Relaxed structures: Ti2MoGa2

In Ti2MoGa2, every Mo atom was replaced by Cr, W or Re. Each began in the structure of Ti2MoGa2, and the atoms and the lattice relaxed within its symmetry.

Ti2MoGa2 (P4/mbm), relaxed in PBEsol (GPAW):
{"group": "P4/mbm", "cell": {"a": 6.749, "c": 3.385}, "sites": [["Ga", "4h", 0.1286, 0.3714, 0.5], ["Mo", "2b", 0, 0, 0.5], ["Ti", "4g", 0.1762, 0.6762, 0]]}

Ti2MoGa2 (P4/mbm), relaxed in vdW-DF3-opt1 (Quantum ESPRESSO):
{"group": "P4/mbm", "cell": {"a": 6.739, "c": 3.385}, "sites": [["Ga", "4h", 0.1276, 0.3724, 0.5], ["Mo", "2b", 0, 0, 0.5], ["Ti", "4g", 0.1769, 0.6769, 0]]}

Ti2CrGa2 (P4/mbm), spin-polarized, relaxed in PBEsol (GPAW):
{"group": "P4/mbm", "cell": {"a": 6.608, "c": 3.441}, "sites": [["Cr", "2b", 0, 0, 0.5], ["Ga", "4h", 0.1328, 0.3672, 0.5], ["Ti", "4g", 0.1719, 0.6719, 0]]}

Ti2WGa2 (P4/mbm), relaxed in PBEsol (GPAW):
{"group": "P4/mbm", "cell": {"a": 6.757, "c": 3.362}, "sites": [["Ga", "4h", 0.1279, 0.3721, 0.5], ["Ti", "4g", 0.1767, 0.6767, 0], ["W", "2b", 0, 0, 0.5]]}

Ti2ReGa2 (P4/mbm), relaxed in PBEsol (GPAW):
{"group": "P4/mbm", "cell": {"a": 6.652, "c": 3.372}, "sites": [["Ga", "4h", 0.1296, 0.3704, 0.5], ["Re", "2b", 0, 0, 0.5], ["Ti", "4g", 0.1747, 0.6747, 0]]}

Ti2ReGa2 (P4/mbm), relaxed in vdW-DF3-opt1 (Quantum ESPRESSO):
{"group": "P4/mbm", "cell": {"a": 6.637, "c": 3.378}, "sites": [["Ga", "4h", 0.1287, 0.3713, 0.5], ["Re", "2b", 0, 0, 0.5], ["Ti", "4g", 0.1752, 0.6752, 0]]}
